Crystal record: Tb9Mo4Fe (P63/mmc)

The starting structure is that of Zr9Mo4Fe (P63/mmc), with Zr replaced by Tb.

Method
VASP relaxed the atoms and the lattice in PBE, with PBE PAW potentials (Fe_pv, Mo_pv, Tb_3), a 520 eV cutoff, Gaussian smearing of 0.1 eV and 3×3×3 k-points along the computed cell's own vectors. The spins are collinear and spin–orbit coupling is left out, so no moment has an orbital part. An atom's moment is the part within a sphere round it, so the atoms' moments needn't add up to the cell's. In a test, such moments on V to Ni lay typically 0.2 to 0.4 μB from measured ordered moments. In a test, a search of spin orders like the one below ended with antiparallel spins for three in four known antiferromagnets, and with parallel ones for seven in eight ferromagnets.

Computing times, on virtual CPUs of a shared Intel Xeon server
Method | k-points | Work | Runs | Total CPU time
PBE (VASP) | 3×3×3 | 1 cell of 28 atoms, relaxed | 4 | 4.1 h
A total includes any relaxation, mostly from another method's geometry, and further runs for band edges, spin states, other properties or references, whose cells and meshes can differ.

A machine-learned potential finds that the relaxed structure, once disturbed, distorts and gains about 17 meV per atom or more. The 4f electrons of Tb are frozen in the core, as in Tb³⁺, so no computed moment includes theirs. By Hund's rules the free ion has 9 μB, from spin and orbit together, and a crystal's field can lower that. The PBE formation energy is against the pure elements, each relaxed by the same method, and has no fitted corrections. In a test on known compounds, such values lay typically 0.05 eV per atom from measured enthalpies, and over 0.18 in one case of ten.

Results
Property | Method and value
Net spin moment of the 28-atom cell, without the 4f electrons of Tb | PBE gives 2.01 μB
Formation energy | PBE gives 0.174 eV/atom
Volume | PBE gives 24.12 Å³ per atom

In PBE the state given has parallel spins, and no gap or one of under 0.1 eV. Its spins started with sizes of 3 μB on Fe. The crystal was first relaxed from a start with parallel spins, and one other pattern of signs was then tried at that geometry. The first state is the one given. The other had antiparallel spins that cancel, and lay 7 meV per atom of Fe above it. So small a difference leaves the true order open. The relaxation kept the symmetry of the atoms and their starting spins. Any distortions of under 0.02 Å were then averaged out.

As the formation energy is positive, the crystal is unstable against its elements in this method.

Structure
The crystal is hexagonal (P63/mmc). Its 28-atom cell in JSON:
{"lattice_angstrom": [[9.382, 0.0, 0.0], [-4.691, 8.125, 0.0], [0.0, 0.0, 8.859]], "species": ["Fe", "Fe", "Mo", "Mo", "Mo", "Mo", "Mo", "Mo", "Mo", "Mo", "Tb", "Tb", "Tb", "Tb", "Tb", "Tb", "Tb", "Tb", "Tb", "Tb", "Tb", "Tb", "Tb", "Tb", "Tb", "Tb", "Tb", "Tb"], "fractional": [[0.6667, 0.3333, 0.75], [0.3333, 0.6667, 0.25], [0.1013, 0.2026, 0.75], [0.7974, 0.8987, 0.75], [0.1013, 0.8987, 0.75], [0.8987, 0.7974, 0.25], [0.2026, 0.1013, 0.25], [0.8987, 0.1013, 0.25], [0.0, 0.0, 0.0], [0.0, 0.0, 0.5], [0.8017, 0.6034, 0.9408], [0.3966, 0.1983, 0.9408], [0.8017, 0.1983, 0.9408], [0.1983, 0.3966, 0.0592], [0.6034, 0.8017, 0.0592], [0.1983, 0.8017, 0.0592], [0.1983, 0.3966, 0.4408], [0.6034, 0.8017, 0.4408], [0.1983, 0.8017, 0.4408], [0.8017, 0.6034, 0.5592], [0.3966, 0.1983, 0.5592], [0.8017, 0.1983, 0.5592], [0.4614, 0.9229, 0.75], [0.0771, 0.5386, 0.75], [0.4614, 0.5386, 0.75], [0.5386, 0.0771, 0.25], [0.9229, 0.4614, 0.25], [0.5386, 0.4614, 0.25]]}

Spin moments in μB, without the 4f electrons of Tb, in the same order of atoms:
PBE: 1.01 1.01 0.07 0.07 0.07 0.07 0.07 0.07 0.01 0.01 −0.04 −0.04 −0.04 −0.04 −0.04 −0.04 −0.04 −0.04 −0.04 −0.04 −0.04 −0.04 0.01 0.01 0.01 0.01 0.01 0.01